Relaxed structures: TiO2

Films of TiO2 with (10-11) faces were cut to different thicknesses. Each has the bulk's composition, and bare surfaces. The in-plane lattice was held at the bulk's, and all atoms relaxed.

The (10-11) surface of TiO2 (P3221), 3.9 Å film, relaxed in PBEsol (Quantum ESPRESSO):
9
Lattice="8.4789 0.0002 0 -1.9215 5.3749 0 0 0 15.9402" pbc="T T F"
O 5.36 0.272 6.97
O -1.904 5.341 6.97
O 1.728 2.807 7.57
Ti 6.928 0.119 7.97
Ti 1.126 1.076 7.97
Ti 2.33 4.537 7.97
O 2.689 0.119 8.37
O -0.434 1.232 8.971
O 3.891 4.382 8.971

The (10-11) surface of TiO2 (P3221), 7.8 Å film, relaxed in PBEsol (Quantum ESPRESSO):
18
Lattice="8.4789 0.0002 0 -1.9215 5.3749 0 0 0 19.8249" pbc="T T F"
O 0.014 0.361 7.31
O 1.138 3.282 7.942
O 2.694 0.8 7.96
O 3.598 5.118 8.194
Ti 1.064 1.539 8.36
Ti 5.406 5.112 8.522
Ti 1.835 4.866 8.587
O 5.93 3.613 9.44
O 7.976 1.064 9.601
O 1.676 1.843 10.224
O 1.642 5.112 10.385
Ti 5.936 3.301 11.238
Ti 3.019 1.228 11.303
Ti 0.164 1.217 11.465
O 4.414 2.378 11.631
O 7.48 2.519 11.883
O 5.928 4.987 11.865
O 1.722 0.972 12.515
